Crystal record: Y2Ni2Ga3 (C2/m)

The starting structure is a calculated one from the Alexandria database (agm003309855).

Structure relaxed by r2SCAN in the program VASP. Relaxed separately: PBEsol (GPAW) and the machine-learned potential PET-OMat-S.

Computing times, on virtual CPUs of a shared Intel Xeon server
Method | k-points | One run
r2SCAN (VASP) | 9×9×6 | not given
r2SCAN (GPAW) | 9×9×6 | 7.7 min on 8 CPUs
PBEsol (GPAW) | 9×9×6 | 2.4 min on 6 CPUs
MS-PBEl (VASP) | 9×9×6 | not given
PET-OMat-S | n/a | under 1 s on 1 CPU
One run is the wall time to compute the 7-atom cell from scratch, at fixed geometry with those k-points, plus any analysis of its bands, orbitals and charges, which differs between methods.

The properties listed below are for a state with no moment on Ni. The density of states is a broadened average over interpolated bands, and can be 20% or more from the value at the Fermi level itself. The k-mesh alone can make changes of about 3% in the density of states, so its trend here is hardly resolved.

The crystal is monoclinic (C2/m). Its primitive cell in JSON:
{"lattice_angstrom": [[-2.0029, -2.2618, 4.5185], [2.0029, -2.2618, 4.5185], [0.0, 6.7733, -0.0335]], "species": ["Ni", "Ni", "Ga", "Ga", "Ga", "Y", "Y"], "fractional": [[0.366, 0.366, 0.7905], [0.634, 0.634, 0.2095], [0.0, 0.0, 0.0], [0.1384, 0.1384, 0.4417], [0.8616, 0.8616, 0.5583], [0.3581, 0.3581, 0.224], [0.6419, 0.6419, 0.776]]}

At 0 K, PET-OMat-S finds no imaginary vibration in a supercell of 56 atoms.

Method | Formation energy (eV/atom) | Volume per atom (Å³) | Bulk modulus (GPa) | Density of states at E_F (states/eV per atom)
r2SCAN | −0.642 | 17.47 | n/a | 0.68
PBEsol | −0.645 | 17.11 | n/a | 0.71
PET-OMat-S | −0.602 | 17.75 | 90 | n/a

It has no band gap in r2SCAN, and the states at the Fermi level are mainly Ni d and Y d.